Relaxed structures: V8W

In V8W, one V atom in 24 (14-fold site) was replaced by Cr, Mn or Nb. All runs used one cell of 27 atoms, in which the atoms and the lattice relaxed.

V8W (I4/mmm), relaxed in r2SCAN+rVV10:
{"group": "I4/mmm", "cell": {"a": 8.991, "c": 2.993}, "sites": [["V", "8h", 0.1689, 0.1689, 0.5], ["V", "8i", 0, 0.3373, 0], ["W", "2a", 0, 0, 0]]}

Cr substituting for V (14-fold site) in V8W (I4/mmm), 1 in 24, relaxed in r2SCAN:
{"group": "Imm2", "cell": {"a": 8.985, "b": 8.994, "c": 9.001}, "sites": [["Cr", "2b", 0, 0.5, 0.0032], ["V", "2b", 0, 0.5, 0.3317], ["V", "4c", 0.1646, 0, 0.5043], ["V", "4c", 0.1674, 0, 0.8288], ["V", "4d", 0, 0.1631, 0.6672], ["V", "4d", 0, 0.1675, 0.9977], ["V", "4d", 0, 0.1692, 0.335], ["V", "8e", 0.1629, 0.3396, 0.1636], ["V", "8e", 0.1646, 0.3332, 0.8381], ["V", "8e", 0.1673, 0.3308, 0.498], ["W", "2b", 0, 0.5, 0.6662], ["W", "4c", 0.1671, 0, 0.1671]]}

Cr substituting for V (14-fold site) in V8W (I4/mmm), 1 in 24, relaxed in PBEsol:
{"group": "Imm2", "cell": {"a": 8.919, "b": 8.928, "c": 8.933}, "sites": [["Cr", "2b", 0, 0.5, 0.0031], ["V", "2b", 0, 0.5, 0.3311], ["V", "4c", 0.1655, 0, 0.5039], ["V", "4c", 0.1671, 0, 0.8293], ["V", "4d", 0, 0.1633, 0.667], ["V", "4d", 0, 0.1685, 0.9976], ["V", "4d", 0, 0.1693, 0.3354], ["V", "8e", 0.1636, 0.3389, 0.1641], ["V", "8e", 0.1649, 0.3328, 0.8379], ["V", "8e", 0.1671, 0.3306, 0.4977], ["W", "2b", 0, 0.5, 0.6665], ["W", "4c", 0.167, 0, 0.167]]}

Cr substituting for V (14-fold site) in V8W (I4/mmm), 1 in 24, relaxed in r2SCAN+rVV10:
{"group": "Imm2", "cell": {"a": 8.962, "b": 8.971, "c": 8.979}, "sites": [["Cr", "2b", 0, 0.5, 0.0031], ["V", "2b", 0, 0.5, 0.3317], ["V", "4c", 0.1646, 0, 0.5043], ["V", "4c", 0.1674, 0, 0.8289], ["V", "4d", 0, 0.1632, 0.6672], ["V", "4d", 0, 0.1676, 0.9976], ["V", "4d", 0, 0.1692, 0.3351], ["V", "8e", 0.163, 0.3395, 0.1636], ["V", "8e", 0.1647, 0.3331, 0.8381], ["V", "8e", 0.1673, 0.3307, 0.4979], ["W", "2b", 0, 0.5, 0.6662], ["W", "4c", 0.1671, 0, 0.1671]]}

Cr substituting for V (14-fold site) in V8W (I4/mmm), 1 in 24, relaxed in HSE06:
{"group": "Imm2", "cell": {"a": 8.909, "b": 8.971, "c": 8.967}, "sites": [["Cr", "2b", 0, 0.5, 0.0039], ["V", "2b", 0, 0.5, 0.332], ["V", "4c", 0.1614, 0, 0.5068], ["V", "4c", 0.1672, 0, 0.8262], ["V", "4d", 0, 0.1617, 0.6676], ["V", "4d", 0, 0.1673, 0.9964], ["V", "4d", 0, 0.1707, 0.336], ["V", "8e", 0.1604, 0.3426, 0.1627], ["V", "8e", 0.1645, 0.3321, 0.8404], ["V", "8e", 0.1681, 0.3292, 0.4963], ["W", "2b", 0, 0.5, 0.6656], ["W", "4c", 0.1676, 0, 0.1674]]}

Cr substituting for V (14-fold site) in V8W (I4/mmm), 1 in 24, relaxed in HSEsol:
{"group": "Imm2", "cell": {"a": 8.835, "b": 8.894, "c": 8.903}, "sites": [["Cr", "2b", 0, 0.5, 0.0042], ["V", "2b", 0, 0.5, 0.332], ["V", "4c", 0.1616, 0, 0.5068], ["V", "4c", 0.1668, 0, 0.8264], ["V", "4d", 0, 0.1617, 0.6674], ["V", "4d", 0, 0.1674, 0.9964], ["V", "4d", 0, 0.1704, 0.3361], ["V", "8e", 0.1603, 0.3425, 0.1629], ["V", "8e", 0.1646, 0.3318, 0.8405], ["V", "8e", 0.1681, 0.329, 0.496], ["W", "2b", 0, 0.5, 0.6658], ["W", "4c", 0.1677, 0, 0.1673]]}

Mn substituting for V (14-fold site) in V8W (I4/mmm), 1 in 24, relaxed in r2SCAN:
{"group": "Imm2", "cell": {"a": 8.977, "b": 8.985, "c": 8.987}, "sites": [["Mn", "2b", 0, 0.5, 0.0029], ["V", "2b", 0, 0.5, 0.3323], ["V", "4c", 0.164, 0, 0.5045], ["V", "4c", 0.1674, 0, 0.8288], ["V", "4d", 0, 0.1632, 0.6671], ["V", "4d", 0, 0.1675, 0.9977], ["V", "4d", 0, 0.1692, 0.3351], ["V", "8e", 0.1621, 0.3401, 0.1628], ["V", "8e", 0.1643, 0.3337, 0.8386], ["V", "8e", 0.1672, 0.3308, 0.498], ["W", "2b", 0, 0.5, 0.6666], ["W", "4c", 0.1671, 0, 0.1671]]}

Mn substituting for V (14-fold site) in V8W (I4/mmm), 1 in 24, relaxed in PBEsol:
{"group": "Imm2", "cell": {"a": 8.913, "b": 8.917, "c": 8.917}, "sites": [["Mn", "2b", 0, 0.5, 0.0029], ["V", "2b", 0, 0.5, 0.3312], ["V", "4c", 0.1654, 0, 0.5041], ["V", "4c", 0.1672, 0, 0.8294], ["V", "4d", 0, 0.1633, 0.667], ["V", "4d", 0, 0.1689, 0.9976], ["V", "4d", 0, 0.1693, 0.3355], ["V", "8e", 0.163, 0.3393, 0.1634], ["V", "8e", 0.1646, 0.3332, 0.8384], ["V", "8e", 0.1671, 0.3307, 0.4976], ["W", "2b", 0, 0.5, 0.667], ["W", "4c", 0.167, 0, 0.167]]}

Mn substituting for V (14-fold site) in V8W (I4/mmm), 1 in 24, relaxed in r2SCAN+rVV10:
{"group": "Imm2", "cell": {"a": 8.954, "b": 8.962, "c": 8.964}, "sites": [["Mn", "2b", 0, 0.5, 0.0028], ["V", "2b", 0, 0.5, 0.3323], ["V", "4c", 0.1641, 0, 0.5044], ["V", "4c", 0.1674, 0, 0.8289], ["V", "4d", 0, 0.1633, 0.6671], ["V", "4d", 0, 0.1676, 0.9977], ["V", "4d", 0, 0.1692, 0.3352], ["V", "8e", 0.1622, 0.34, 0.1629], ["V", "8e", 0.1643, 0.3336, 0.8386], ["V", "8e", 0.1672, 0.3307, 0.4979], ["W", "2b", 0, 0.5, 0.6666], ["W", "4c", 0.1671, 0, 0.1671]]}

Mn substituting for V (14-fold site) in V8W (I4/mmm), 1 in 24, relaxed in HSE06:
{"group": "Imm2", "cell": {"a": 8.914, "b": 8.957, "c": 8.952}, "sites": [["Mn", "2b", 0, 0.5, 0.003], ["V", "2b", 0, 0.5, 0.333], ["V", "4c", 0.1598, 0, 0.5069], ["V", "4c", 0.1674, 0, 0.8264], ["V", "4d", 0, 0.1621, 0.667], ["V", "4d", 0, 0.1669, 0.9965], ["V", "4d", 0, 0.1703, 0.3363], ["V", "8e", 0.1598, 0.3427, 0.1619], ["V", "8e", 0.1641, 0.3327, 0.8408], ["V", "8e", 0.1679, 0.3292, 0.4965], ["W", "2b", 0, 0.5, 0.666], ["W", "4c", 0.1678, 0, 0.1675]]}

Mn substituting for V (14-fold site) in V8W (I4/mmm), 1 in 24, relaxed in HSEsol:
{"group": "Imm2", "cell": {"a": 8.837, "b": 8.885, "c": 8.881}, "sites": [["Mn", "2b", 0, 0.5, 0.003], ["V", "2b", 0, 0.5, 0.3327], ["V", "4c", 0.1604, 0, 0.5067], ["V", "4c", 0.1671, 0, 0.8269], ["V", "4d", 0, 0.1622, 0.6668], ["V", "4d", 0, 0.1675, 0.9965], ["V", "4d", 0, 0.1702, 0.3365], ["V", "8e", 0.16, 0.3425, 0.1621], ["V", "8e", 0.1641, 0.3325, 0.8408], ["V", "8e", 0.1677, 0.3292, 0.4962], ["W", "2b", 0, 0.5, 0.6662], ["W", "4c", 0.1678, 0, 0.1674]]}

Nb substituting for V (14-fold site) in V8W (I4/mmm), 1 in 24, relaxed in r2SCAN:
{"group": "Imm2", "cell": {"a": 9.045, "b": 9.051, "c": 9.053}, "sites": [["Nb", "2b", 0, 0.5, 0.6629], ["V", "2b", 0, 0.5, 0.332], ["V", "4c", 0.163, 0, 0.5004], ["V", "4c", 0.164, 0, 0.1692], ["V", "4c", 0.1688, 0, 0.8311], ["V", "4d", 0, 0.1606, 0.6628], ["V", "4d", 0, 0.166, 0.3371], ["V", "8e", 0.1662, 0.3281, 0.4955], ["V", "8e", 0.1689, 0.3336, 0.169], ["V", "8e", 0.172, 0.3301, 0.8353], ["W", "2b", 0, 0.5, 0.0041], ["W", "4d", 0, 0.1666, 0.0005]]}

Nb substituting for V (14-fold site) in V8W (I4/mmm), 1 in 24, relaxed in PBEsol:
{"group": "Imm2", "cell": {"a": 8.979, "b": 8.979, "c": 8.987}, "sites": [["Nb", "2b", 0, 0.5, 0.6632], ["V", "2b", 0, 0.5, 0.3319], ["V", "4c", 0.1633, 0, 0.5003], ["V", "4c", 0.1644, 0, 0.1694], ["V", "4c", 0.169, 0, 0.831], ["V", "4d", 0, 0.1611, 0.6631], ["V", "4d", 0, 0.1663, 0.3368], ["V", "8e", 0.1663, 0.3288, 0.496], ["V", "8e", 0.1692, 0.3334, 0.1692], ["V", "8e", 0.1719, 0.3306, 0.8346], ["W", "2b", 0, 0.5, 0.0039], ["W", "4d", 0, 0.1667, 0.0004]]}

Nb substituting for V (14-fold site) in V8W (I4/mmm), 1 in 24, relaxed in r2SCAN+rVV10:
{"group": "Imm2", "cell": {"a": 9.022, "b": 9.026, "c": 9.03}, "sites": [["Nb", "2b", 0, 0.5, 0.663], ["V", "2b", 0, 0.5, 0.332], ["V", "4c", 0.1631, 0, 0.5003], ["V", "4c", 0.1641, 0, 0.1693], ["V", "4c", 0.169, 0, 0.8311], ["V", "4d", 0, 0.1607, 0.6629], ["V", "4d", 0, 0.1661, 0.337], ["V", "8e", 0.1662, 0.3282, 0.4956], ["V", "8e", 0.169, 0.3335, 0.1691], ["V", "8e", 0.172, 0.3302, 0.8351], ["W", "2b", 0, 0.5, 0.0041], ["W", "4d", 0, 0.1666, 0.0005]]}

Nb substituting for V (14-fold site) in V8W (I4/mmm), 1 in 24, relaxed in HSE06:
{"group": "Imm2", "cell": {"a": 8.999, "b": 9.022, "c": 9.003}, "sites": [["Nb", "2b", 0, 0.5, 0.6614], ["V", "2b", 0, 0.5, 0.3333], ["V", "4c", 0.1604, 0, 0.5018], ["V", "4c", 0.1644, 0, 0.171], ["V", "4c", 0.1687, 0, 0.8277], ["V", "4d", 0, 0.1587, 0.6611], ["V", "4d", 0, 0.1639, 0.3394], ["V", "8e", 0.1659, 0.3222, 0.492], ["V", "8e", 0.1698, 0.3352, 0.1701], ["V", "8e", 0.1749, 0.3274, 0.8368], ["W", "2b", 0, 0.5, 0.0039], ["W", "4d", 0, 0.1655, 0.0019]]}

Nb substituting for V (14-fold site) in V8W (I4/mmm), 1 in 24, relaxed in HSEsol:
{"group": "Imm2", "cell": {"a": 8.929, "b": 8.95, "c": 8.934}, "sites": [["Nb", "2b", 0, 0.5, 0.6612], ["V", "2b", 0, 0.5, 0.333], ["V", "4c", 0.1604, 0, 0.5019], ["V", "4c", 0.1644, 0, 0.1712], ["V", "4c", 0.169, 0, 0.8278], ["V", "4d", 0, 0.1588, 0.6613], ["V", "4d", 0, 0.1645, 0.3387], ["V", "8e", 0.1663, 0.3226, 0.4923], ["V", "8e", 0.1695, 0.3353, 0.1702], ["V", "8e", 0.1751, 0.3276, 0.8366], ["W", "2b", 0, 0.5, 0.0039], ["W", "4d", 0, 0.1655, 0.0018]]}
